Relaxed structures: SbGaSe2Te

Sheets with different numbers of (0001) layers were taken from layered SbGaSe2Te, stacked as in the bulk. Each sheet stands free in vacuum, and its atoms and in-plane lattice relaxed.

A sheet of SbGaSe2Te (R3m), 2 layers, relaxed in PBE+D3(BJ) (Quantum ESPRESSO):
10
Lattice="3.9302 0 0 -1.9651 3.4036 0 0 0 28.9916" pbc="T T F"
Se 0 2.269 6.477
Ga 1.965 1.135 7.666
Se 0 0 9.363
Sb 0 2.269 11.247
Te 1.965 1.135 13.096
Se 0 0 15.904
Ga 0 2.269 17.116
Se 1.965 1.135 18.781
Sb 0 0 20.668
Te 0 2.269 22.522
